Relaxed structures: ZnIn2S4

In a sheet of ZnIn2S4, one Zn atom in 4 was replaced by Li or Al. All runs used one cell of 28 atoms, in which the atoms and the in-plane lattice relaxed.

A sheet of ZnIn2S4, relaxed in PBEsol (GPAW):
28
Lattice="7.7162 0 0 -3.8581 6.6824 0 0 0 22.3949" pbc="T T F"
S 1.929 1.114 6.448
S 5.787 1.114 6.448
S 0 4.455 6.448
S 3.858 4.455 6.448
In 0 0 7.584
In 3.858 0 7.584
In -1.929 3.341 7.584
In 1.929 3.341 7.584
S 0 0 9.991
S 3.858 0 9.991
S -1.929 3.341 9.991
S 1.929 3.341 9.991
In 1.929 1.114 11.562
In 5.787 1.114 11.562
In 0 4.455 11.562
In 3.858 4.455 11.562
S 0 2.227 12.784
S 3.858 2.227 12.784
S -1.929 5.569 12.784
S 1.929 5.569 12.784
Zn 0 2.227 15.476
Zn 3.858 2.227 15.476
Zn -1.929 5.569 15.476
Zn 1.929 5.569 15.476
S 1.929 1.114 15.854
S 5.787 1.114 15.854
S 0 4.455 15.854
S 3.858 4.455 15.854

Li substituting for Zn in a sheet of ZnIn2S4, 1 in 4, spin-polarized, relaxed in PBEsol (GPAW):
28
Lattice="7.6837 0 0 -3.8419 6.6543 0 0 0 22.3949" pbc="T T F"
S 1.918 1.111 6.317
S 5.766 1.111 6.317
S 0 4.432 6.317
S 3.842 4.436 6.323
In 0 0 7.479
In 3.842 0 7.458
In -1.921 3.327 7.479
In 1.921 3.327 7.479
S 0 0.001 9.87
S 3.842 0 9.856
S -1.92 3.327 9.87
S 1.92 3.327 9.87
In 1.943 1.097 11.461
In 5.741 1.097 11.461
In 3.842 4.436 11.465
In 0 4.461 11.461
S 0 2.218 12.626
S 3.842 2.222 12.696
S -1.924 5.543 12.696
S 1.924 5.543 12.696
Li 0 2.218 15.094
S 1.905 1.118 15.948
S 5.778 1.118 15.948
S 0 4.418 15.948
Zn 3.842 2.2 16.08
Zn -1.905 5.555 16.08
Zn 1.905 5.555 16.08
S 3.842 4.436 16.429

Al substituting for Zn in a sheet of ZnIn2S4, 1 in 4, relaxed in PBEsol (GPAW):
28
Lattice="7.6953 0 0 -3.8476 6.6643 0 0 0 22.3949" pbc="T T F"
S 1.918 1.114 6.467
S 5.778 1.114 6.467
S 0 4.436 6.467
S 3.848 4.443 6.492
In 0 0.006 7.616
In 3.848 0 7.584
In -1.919 3.329 7.616
In 1.919 3.329 7.616
S 0 0.012 10.032
S 3.848 0 10
S -1.914 3.326 10.032
S 1.914 3.326 10.032
In 1.945 1.099 11.555
In 5.75 1.099 11.555
In 3.848 4.443 11.551
In 0 4.467 11.555
S 0 2.221 12.841
S 3.848 2.227 12.83
S -1.929 5.551 12.83
S 1.929 5.551 12.83
Al 0 2.221 15.267
Zn 3.848 2.274 15.346
Zn -1.969 5.527 15.346
Zn 1.969 5.527 15.346
S 1.89 1.13 15.847
S 5.805 1.13 15.847
S 0 4.404 15.847
S 3.848 4.443 15.982
